Tetragonal Hf4W2SiGeO16 from first principles

This crystal was derived from Hf2SnSiO8 (I-4m2; itself made from HfSiO4 by substitution) by replacing 50% of the Si by Ge in an ordered pattern, then replacing Sn by W.

Method
Structure relaxed by PBEsol in a DFT program. Relaxed separately: the machine-learned potential PET-OMat-S.

Computing times, on virtual CPUs of a shared Intel Xeon (Granite Rapids) server
Method | k-points | One run
PBEsol | 5×5×5 | 2.9 min on 2 CPUs
r2SCAN | 5×5×5 | 2.5 min on 1 CPU
PET-OMat-S | n/a | under 1 s on 1 CPU
One run is the wall time to compute the 24-atom cell from scratch, at fixed geometry with those k-points, plus any analysis of its bands, orbitals and charges, which differs between methods.

A machine-learned potential finds that this structure, once disturbed, distorts and gains at least 21 meV per atom. The density of states is a broadened average over interpolated bands, and can be 20% or more from the value at the Fermi level itself.

Structure
{"space_group": "P-4m2 (No. 115)", "abc_angstrom": [6.667, 6.667, 6.437], "angles": [90, 90, 90], "sites": [["O", "4k", 0.5, 0.3194, 0.1762], ["O", "4j", 0.1865, 0, 0.302], ["O", "4j", 0, 0.3167, 0.0413], ["O", "4k", 0.1936, 0.5, 0.4659], ["Ge", "1d", 0, 0, 0.5], ["Si", "1b", 0.5, 0.5, 0], ["W", "2g", 0, 0.5, 0.267], ["Hf", "1a", 0, 0, 0], ["Hf", "1c", 0.5, 0.5, 0.5], ["Hf", "2g", 0.5, 0, 0.2337]]}

Stability
At 0 K, PET-OMat-S finds it unstable, with imaginary vibration at the zone centre (down to 90i cm⁻¹).

Properties
Property | PBEsol | PET-OMat-S
Formation energy (eV/atom) | −2.584 | n/a
Volume per atom (Å³) | 11.92 | 12.36
Density of states within 0.4 eV of E_F (states/eV per atom) | 0.40 | n/a

It has no band gap in PBEsol, and the states at the Fermi level are mainly W d.